Relaxed structures: Sc3HfC2S2

One point defect at a time was put into Sc3HfC2S2: C vacancy (next to 3 Hf and 3 Sc); Hf-on-S antisite (next to 3 Hf and 3 Sc); S vacancy (next to 6 Sc). The perfect cell has 32 atoms. Its lattice was held, and the atoms relaxed.

A neutral C vacancy (next to 3 Hf and 3 Sc) in Sc3HfC2S2 (P3m1), 32-atom cell, relaxed in r2SCAN:
{"group": "P3m1", "cell": {"a": 6.856, "c": 11.946}, "sites": [["C", "1a", 0, 0, 0.6039], ["C", "3d", 0.0025, 0.5013, 0.1081], ["C", "3d", 0.5001, 0.0002, 0.604], ["Hf", "1b", "1/3", "2/3", 0.204], ["Hf", "3d", 0.3481, 0.1741, 0.2083], ["S", "1b", "1/3", "2/3", 0.8557], ["S", "1c", "2/3", "1/3", 0.35], ["S", "3d", 0.1656, 0.3312, 0.3513], ["S", "3d", 0.331, 0.1655, 0.8563], ["Sc", "1b", "1/3", "2/3", 0.5048], ["Sc", "1c", "2/3", "1/3", 0.002], ["Sc", "1c", "2/3", "1/3", 0.7079], ["Sc", "3d", 0.166, 0.332, 0.7074], ["Sc", "3d", 0.173, 0.3459, 0.9986], ["Sc", "3d", 0.3321, 0.1661, 0.5051]]}

A neutral C vacancy (next to 3 Hf and 3 Sc) in Sc3HfC2S2 (P3m1), 32-atom cell, relaxed in PBEsol:
{"group": "P3m1", "cell": {"a": 6.786, "c": 11.842}, "sites": [["C", "1a", 0, 0, 0.6039], ["C", "3d", 0.0017, 0.5008, 0.1074], ["C", "3d", 0.5001, 0.0002, 0.6041], ["Hf", "1b", "1/3", "2/3", 0.205], ["Hf", "3d", 0.3467, 0.1733, 0.2088], ["S", "1b", "1/3", "2/3", 0.8556], ["S", "1c", "2/3", "1/3", 0.3505], ["S", "3d", 0.1655, 0.3311, 0.3519], ["S", "3d", 0.3309, 0.1654, 0.8562], ["Sc", "1b", "1/3", "2/3", 0.5044], ["Sc", "1c", "2/3", "1/3", 0.0014], ["Sc", "1c", "2/3", "1/3", 0.7084], ["Sc", "3d", 0.166, 0.332, 0.7077], ["Sc", "3d", 0.173, 0.3459, 0.9982], ["Sc", "3d", 0.3323, 0.1661, 0.5047]]}

A neutral Hf-on-S antisite (next to 3 Hf and 3 Sc) in Sc3HfC2S2 (P3m1), 32-atom cell, relaxed in r2SCAN:
{"group": "P3m1", "cell": {"a": 6.856, "c": 11.946}, "sites": [["C", "1c", "2/3", "1/3", 0.1012], ["C", "1c", "2/3", "1/3", 0.6122], ["C", "3d", 0.1635, 0.327, 0.1028], ["C", "3d", 0.1653, 0.3305, 0.6076], ["Hf", "1a", 0, 0, 0.2014], ["Hf", "1b", "1/3", "2/3", 0.3627], ["Hf", "3d", 0.5024, 0.0048, 0.1984], ["S", "1a", 0, 0, 0.8556], ["S", "3d", 0.0019, 0.5009, 0.8551], ["S", "3d", 0.3357, 0.1679, 0.352], ["Sc", "1a", 0, 0, 0.5061], ["Sc", "1b", "1/3", "2/3", 0.7061], ["Sc", "1b", "1/3", "2/3", 0.9972], ["Sc", "3d", 0.3289, 0.1644, 0.7112], ["Sc", "3d", 0.3321, 0.166, 0.9963], ["Sc", "3d", 0.5085, 0.0171, 0.5139]]}

A neutral Hf-on-S antisite (next to 3 Hf and 3 Sc) in Sc3HfC2S2 (P3m1), 32-atom cell, relaxed in PBEsol:
{"group": "P3m1", "cell": {"a": 6.786, "c": 11.842}, "sites": [["C", "1c", "2/3", "1/3", 0.1005], ["C", "1c", "2/3", "1/3", 0.6129], ["C", "3d", 0.1641, 0.3281, 0.1025], ["C", "3d", 0.1654, 0.3308, 0.6071], ["Hf", "1a", 0, 0, 0.2027], ["Hf", "1b", "1/3", "2/3", 0.3636], ["Hf", "3d", 0.5031, 0.0063, 0.1985], ["S", "1a", 0, 0, 0.8556], ["S", "3d", 0.0019, 0.5009, 0.8548], ["S", "3d", 0.3363, 0.1681, 0.3525], ["Sc", "1a", 0, 0, 0.5054], ["Sc", "1b", "1/3", "2/3", 0.7066], ["Sc", "1b", "1/3", "2/3", 0.9969], ["Sc", "3d", 0.3289, 0.1645, 0.7116], ["Sc", "3d", 0.3316, 0.1658, 0.9959], ["Sc", "3d", 0.509, 0.0179, 0.5137]]}

A neutral S vacancy (next to 6 Sc) in Sc3HfC2S2 (P3m1), 32-atom cell, relaxed in r2SCAN:
{"group": "P3m1", "cell": {"a": 6.856, "c": 11.946}, "sites": [["C", "1c", "2/3", "1/3", 0.1073], ["C", "1c", "2/3", "1/3", 0.6054], ["C", "3d", 0.1666, 0.3332, 0.6047], ["C", "3d", 0.1674, 0.3348, 0.1091], ["Hf", "1a", 0, 0, 0.203], ["Hf", "3d", 0.0006, 0.5003, 0.2053], ["S", "1b", "1/3", "2/3", 0.3518], ["S", "3d", 0.3329, 0.1664, 0.3516], ["S", "3d", 0.5003, 0.0006, 0.8555], ["Sc", "1a", 0, 0, 0.5062], ["Sc", "1b", "1/3", "2/3", 0.0008], ["Sc", "1b", "1/3", "2/3", 0.7076], ["Sc", "3d", 0.0008, 0.5004, 0.5049], ["Sc", "3d", 0.3337, 0.1669, 0.0006], ["Sc", "3d", 0.3345, 0.1673, 0.7072]]}

A neutral S vacancy (next to 6 Sc) in Sc3HfC2S2 (P3m1), 32-atom cell, relaxed in PBEsol:
{"group": "P3m1", "cell": {"a": 6.786, "c": 11.842}, "sites": [["C", "1c", "2/3", "1/3", 0.1063], ["C", "1c", "2/3", "1/3", 0.6057], ["C", "3d", 0.1665, 0.333, 0.6048], ["C", "3d", 0.1671, 0.3343, 0.1082], ["Hf", "1a", 0, 0, 0.2039], ["Hf", "3d", 0.0008, 0.5004, 0.2061], ["S", "1b", "1/3", "2/3", 0.3525], ["S", "3d", 0.333, 0.1665, 0.3523], ["S", "3d", 0.5005, 0.001, 0.8553], ["Sc", "1a", 0, 0, 0.5053], ["Sc", "1b", "1/3", "2/3", 0.0003], ["Sc", "1b", "1/3", "2/3", 0.708], ["Sc", "3d", 0.0009, 0.5005, 0.5043], ["Sc", "3d", 0.3352, 0.1676, 0.0008], ["Sc", "3d", 0.3353, 0.1676, 0.7071]]}
